Relaxed structures: CdSiN2

In CdSiN2, every Si atom was replaced by Ge or Sn. Each began in the structure of CdSiN2, and the atoms and the lattice relaxed within its symmetry.

CdSnN2 (R3m), relaxed in PBE (Quantum ESPRESSO):
{"group": "R3m", "cell": {"a": 3.562, "c": 17.815}, "sites": [["Cd", "3a", 0, 0, 0.5026], ["N", "3a", 0, 0, 0.3707], ["N", "3a", 0, 0, 0.8818], ["Sn", "3a", 0, 0, 0.9949]]}

CdGeN2 (R3m), held on the lattice of CdSiN2, relaxed in PBE (Quantum ESPRESSO):
{"group": "R3m", "cell": {"a": 3.16, "c": 17.287}, "sites": [["Cd", "3a", 0, 0, 0.5044], ["Ge", "3a", 0, 0, 0.0068], ["N", "3a", 0, 0, 0.1069], ["N", "3a", 0, 0, 0.6318]]}
